Relaxed structures: Li2ZnGeO4

In Li2ZnGeO4, every Zn atom was replaced by Mg or Cd. Each began in the structure of Li2ZnGeO4, and the atoms and the lattice relaxed within its symmetry.

Li2CdGeO4 (C2/m), held on the lattice of Li2ZnGeO4, relaxed in PBEsol (Quantum ESPRESSO):
{"group": "C2/m", "cell": {"a": 9.743, "b": 2.907, "c": 5.134, "beta": 101.43}, "sites": [["Cd", "2d", 0, 0.5, 0.5], ["Ge", "2a", 0, 0, 0], ["Li", "4i", 0.2466, 0.5, 0.2478], ["O", "4i", 0.1149, 0.5, 0.9039], ["O", "4i", 0.128, 0, 0.3224]]}
